Relaxed structures: RuB2

In RuB2, one Ru atom in 8 was replaced by Mo or Sn. All runs used one cell of 24 atoms, in which the atoms and the lattice relaxed.

Mo substituting for Ru in RuB2 (Pmmn), 1 in 8, relaxed in r2SCAN (VASP):
{"group": "Fmm2", "cell": {"a": 9.264, "b": 11.534, "c": 8.112}, "sites": [["B", "8d", 0.0976, 0, 0.6876], ["B", "8d", 0.0998, 0, 0.1883], ["B", "16e", 0.0986, 0.2493, 0.6942], ["B", "16e", 0.1516, 0.125, 0.5561], ["B", "16e", 0.1518, 0.1244, 0.0606], ["Mo", "4a", 0, 0, 0.9447], ["Ru", "4a", 0, 0, 0.4466], ["Ru", "8c", 0, 0.2488, 0.4528], ["Ru", "16e", 0.2477, 0.1252, 0.8019]]}

Mo substituting for Ru in RuB2 (Pmmn), 1 in 8, relaxed in PBEsol (GPAW):
{"group": "Fmm2", "cell": {"a": 9.221, "b": 11.453, "c": 8.081}, "sites": [["B", "8d", 0.0977, 0, 0.6877], ["B", "8d", 0.0999, 0, 0.1885], ["B", "16e", 0.0987, 0.2493, 0.6944], ["B", "16e", 0.1515, 0.125, 0.5559], ["B", "16e", 0.1518, 0.1246, 0.0606], ["Mo", "4a", 0, 0, 0.9437], ["Ru", "4a", 0, 0, 0.4454], ["Ru", "8c", 0, 0.249, 0.4517], ["Ru", "16e", 0.2477, 0.1251, 0.8029]]}

Mo substituting for Ru in RuB2 (Pmmn), 1 in 8, relaxed in TM (VASP):
{"group": "Fmm2", "cell": {"a": 9.219, "b": 11.435, "c": 8.111}, "sites": [["B", "8d", 0.0975, 0, 0.6869], ["B", "8d", 0.0994, 0, 0.1879], ["B", "16e", 0.0982, 0.2493, 0.6934], ["B", "16e", 0.152, 0.125, 0.5569], ["B", "16e", 0.1521, 0.1247, 0.0613], ["Mo", "4a", 0, 0, 0.9433], ["Ru", "4a", 0, 0, 0.4449], ["Ru", "8c", 0, 0.2488, 0.4508], ["Ru", "16e", 0.2479, 0.1252, 0.8036]]}

Sn substituting for Ru in RuB2 (Pmmn), 1 in 8, relaxed in r2SCAN (VASP):
{"group": "Fmm2", "cell": {"a": 9.415, "b": 11.541, "c": 8.189}, "sites": [["B", "8d", 0.0987, 0, 0.6778], ["B", "8d", 0.0994, 0, 0.1928], ["B", "16e", 0.0956, 0.2487, 0.697], ["B", "16e", 0.1536, 0.1252, 0.5561], ["B", "16e", 0.1588, 0.1283, 0.0641], ["Ru", "4a", 0, 0, 0.4453], ["Ru", "8c", 0, 0.2487, 0.4574], ["Ru", "16e", 0.2494, 0.126, 0.8005], ["Sn", "4a", 0, 0, 0.928]]}

Sn substituting for Ru in RuB2 (Pmmn), 1 in 8, relaxed in PBEsol (GPAW):
{"group": "Fmm2", "cell": {"a": 9.374, "b": 11.457, "c": 8.159}, "sites": [["B", "8d", 0.0991, 0, 0.6773], ["B", "8d", 0.0996, 0, 0.1929], ["B", "16e", 0.0958, 0.2487, 0.6973], ["B", "16e", 0.1534, 0.1254, 0.5558], ["B", "16e", 0.1583, 0.1282, 0.0643], ["Ru", "4a", 0, 0, 0.444], ["Ru", "8c", 0, 0.2489, 0.4563], ["Ru", "16e", 0.2495, 0.1259, 0.8017], ["Sn", "4a", 0, 0, 0.9267]]}

Sn substituting for Ru in RuB2 (Pmmn), 1 in 8, relaxed in TM (VASP):
{"group": "Fmm2", "cell": {"a": 9.361, "b": 11.426, "c": 8.191}, "sites": [["B", "8d", 0.0985, 0, 0.6768], ["B", "8d", 0.0989, 0, 0.1916], ["B", "16e", 0.0956, 0.2488, 0.6962], ["B", "16e", 0.154, 0.1253, 0.5569], ["B", "16e", 0.1582, 0.1276, 0.0652], ["Ru", "4a", 0, 0, 0.4431], ["Ru", "8c", 0, 0.2485, 0.4551], ["Ru", "16e", 0.2493, 0.126, 0.8027], ["Sn", "4a", 0, 0, 0.9257]]}
